TiNb3Al8 (Cm)

This crystal was built from TiAl2 (Cmmm) by replacing 75% of the Ti by Nb in an ordered pattern.

r2SCAN: meta-GGA DFT (VASP), gave the structure
PBEsol: plane-wave DFT (VASP), relaxed for itself
MACE-MPA-0: machine-learned potential, relaxed for itself

Computing times, on virtual CPUs of a shared Intel Xeon server
Method | k-points | One run
r2SCAN (VASP) | 6×6×5 | not given
r2SCAN (GPAW) | 6×6×5 | 4 min on 8 CPUs
PBEsol (VASP) | 6×6×5 | not given
MS-PBEl (VASP) | 6×6×5 | not given
MACE-MPA-0 | n/a | under 1 s on 1 CPU
One run is the wall time to compute the 12-atom cell from scratch, at fixed geometry with those k-points, plus any analysis of its bands, orbitals and charges, which differs between methods.

The density of states is a broadened average over interpolated bands, and can be 20% or more from the value at the Fermi level itself.

Property | r2SCAN | PBEsol | MACE-MPA-0
Formation energy (eV/atom) | −0.425 | −0.371 | −0.379
Volume per atom (Å³) | 15.95 | 15.82 | 16.03
Bulk modulus (GPa) | n/a | n/a | 145
Density of states within 0.4 eV of E_F (states/eV per atom) | 0.41 | 0.44 | n/a

It has no band gap in r2SCAN, and the states at the Fermi level are mainly Nb d and Ti d.

At 0 K, MACE-MPA-0 finds no imaginary vibration at the zone centre.

The crystal is monoclinic (Cm). Its primitive cell in POSCAR format:
TiNb3Al8
1.0
3.925 0.0005 3.9471
-3.925 -0.0005 3.9471
1.9618 -6.1779 0
Al Nb Ti
8 3 1
Direct
0.9991 0.0009 0.9977
0.5017 0.4983 0.9989
0.5009 0 0.9979
0 0.4991 0.9979
0.3369 0.1628 0.6521
0.8372 0.6631 0.6521
0.6608 0.8369 0.3522
0.1631 0.3392 0.3522
0.1722 0.8278 0.3026
0.6765 0.3235 0.3022
0.3252 0.6748 0.7006
0.8264 0.1736 0.6935